Relaxed structures: WMo3

Biaxial strain was applied to WMo3 in the (001) plane. Positive strain is tensile. Indices refer to the conventional cell of the ordered crystal (P2/m). On the cubic axes of the simpler crystal in which Mo and W aren't told apart, (001) is of the type {211}. The atoms and the rest of the lattice relaxed, so that the only stress is the imposed one.

WMo3 (P2/m), -3% biaxial strain in the (001) plane, relaxed in PBEsol (VASP):
{"group": "P2/m", "cell": {"a": 2.639, "b": 4.305, "c": 5.344, "beta": 98.94}, "sites": [["Mo", "1g", 0.5, 0, 0.5], ["Mo", "2n", 0.2534, 0.5, 0.7497], ["W", "1a", 0, 0, 0]]}

WMo3 (P2/m), -1.5% biaxial strain in the (001) plane, relaxed in PBEsol (VASP):
{"group": "P2/m", "cell": {"a": 2.68, "b": 4.372, "c": 5.267, "beta": 99.58}, "sites": [["Mo", "1g", 0.5, 0, 0.5], ["Mo", "2n", 0.2525, 0.5, 0.7499], ["W", "1a", 0, 0, 0]]}

WMo3 (P2/m), +3% biaxial strain in the (001) plane, relaxed in PBEsol (VASP):
{"group": "P2/m", "cell": {"a": 2.802, "b": 4.571, "c": 5.082, "beta": 100.76}, "sites": [["Mo", "1g", 0.5, 0, 0.5], ["Mo", "2n", 0.251, 0.5, 0.7503], ["W", "1a", 0, 0, 0]]}

WMo3 (P2/m), +3% biaxial strain in the (001) plane, other dimensions held, relaxed in PBEsol (VASP):
{"group": "P2/m", "cell": {"a": 2.802, "b": 4.571, "c": 5.205, "beta": 100.39}, "sites": [["Mo", "1g", 0.5, 0, 0.5], ["Mo", "2n", 0.2513, 0.5, 0.7505], ["W", "1a", 0, 0, 0]]}
